Relaxed structures: Ta2AlCo5

A uniaxial stress strained Ta2AlCo5 along [100]. Positive strain is tensile. Indices refer to the conventional cell of the ordered crystal (C222). The atoms and the rest of the lattice relaxed, so that the only stress is the imposed one.

Ta2AlCo5 (C222), -1.2% uniaxial strain along [100], spin-polarized, relaxed in r2SCAN:
{"group": "C222", "cell": {"a": 5.09, "b": 7.588, "c": 5.192}, "sites": [["Al", "2a", 0, 0, 0], ["Co", "2b", 0, 0.5, 0], ["Co", "2c", 0, 0.5, 0.5], ["Co", "2d", 0, 0, 0.5], ["Co", "4k", 0.25, 0.25, 0.2099], ["Ta", "4k", 0.25, 0.25, 0.7024]]}

Ta2AlCo5 (C222), -1.2% uniaxial strain along [100], spin-polarized, relaxed in PBEsol:
{"group": "C222", "cell": {"a": 4.982, "b": 7.716, "c": 5.064}, "sites": [["Al", "2a", 0, 0, 0], ["Co", "2b", 0, 0.5, 0], ["Co", "2c", 0, 0.5, 0.5], ["Co", "2d", 0, 0, 0.5], ["Co", "4k", 0.25, 0.25, 0.2167], ["Ta", "4k", 0.25, 0.25, 0.7097]]}

Ta2AlCo5 (C222), +1.2% uniaxial strain along [100], spin-polarized, relaxed in r2SCAN:
{"group": "C222", "cell": {"a": 5.214, "b": 7.473, "c": 5.216}, "sites": [["Al", "2a", 0, 0, 0], ["Co", "2b", 0, 0.5, 0], ["Co", "2c", 0, 0.5, 0.5], ["Co", "2d", 0, 0, 0.5], ["Co", "4k", 0.25, 0.25, 0.2134], ["Ta", "4k", 0.25, 0.25, 0.7039]]}

Ta2AlCo5 (C222), +1.2% uniaxial strain along [100], spin-polarized, relaxed in PBEsol:
{"group": "C222", "cell": {"a": 5.103, "b": 7.619, "c": 5.054}, "sites": [["Al", "2a", 0, 0, 0], ["Co", "2b", 0, 0.5, 0], ["Co", "2c", 0, 0.5, 0.5], ["Co", "2d", 0, 0, 0.5], ["Co", "4k", 0.25, 0.25, 0.2182], ["Ta", "4k", 0.25, 0.25, 0.7104]]}

Ta2AlCo5 (C222), +2.4% uniaxial strain along [100], spin-polarized, relaxed in r2SCAN:
{"group": "C222", "cell": {"a": 5.276, "b": 7.419, "c": 5.223}, "sites": [["Al", "2a", 0, 0, 0], ["Co", "2b", 0, 0.5, 0], ["Co", "2c", 0, 0.5, 0.5], ["Co", "2d", 0, 0, 0.5], ["Co", "4k", 0.25, 0.25, 0.2147], ["Ta", "4k", 0.25, 0.25, 0.7045]]}

Ta2AlCo5 (C222), +2.4% uniaxial strain along [100], spin-polarized, relaxed in PBEsol:
{"group": "C222", "cell": {"a": 5.163, "b": 7.573, "c": 5.05}, "sites": [["Al", "2a", 0, 0, 0], ["Co", "2b", 0, 0.5, 0], ["Co", "2c", 0, 0.5, 0.5], ["Co", "2d", 0, 0, 0.5], ["Co", "4k", 0.25, 0.25, 0.2184], ["Ta", "4k", 0.25, 0.25, 0.7105]]}

Ta2AlCo5 (C222), +2.4% uniaxial strain along [100], other dimensions held, spin-polarized, relaxed in r2SCAN:
{"group": "C222", "cell": {"a": 5.276, "b": 7.531, "c": 5.204}, "sites": [["Al", "2a", 0, 0, 0], ["Co", "2b", 0, 0.5, 0], ["Co", "2c", 0, 0.5, 0.5], ["Co", "2d", 0, 0, 0.5], ["Co", "4k", 0.25, 0.25, 0.2135], ["Ta", "4k", 0.25, 0.25, 0.7037]]}

Ta2AlCo5 (C222), +2.4% uniaxial strain along [100], other dimensions held, spin-polarized, relaxed in PBEsol:
{"group": "C222", "cell": {"a": 5.163, "b": 7.666, "c": 5.059}, "sites": [["Al", "2a", 0, 0, 0], ["Co", "2b", 0, 0.5, 0], ["Co", "2c", 0, 0.5, 0.5], ["Co", "2d", 0, 0, 0.5], ["Co", "4k", 0.25, 0.25, 0.2168], ["Ta", "4k", 0.25, 0.25, 0.7087]]}
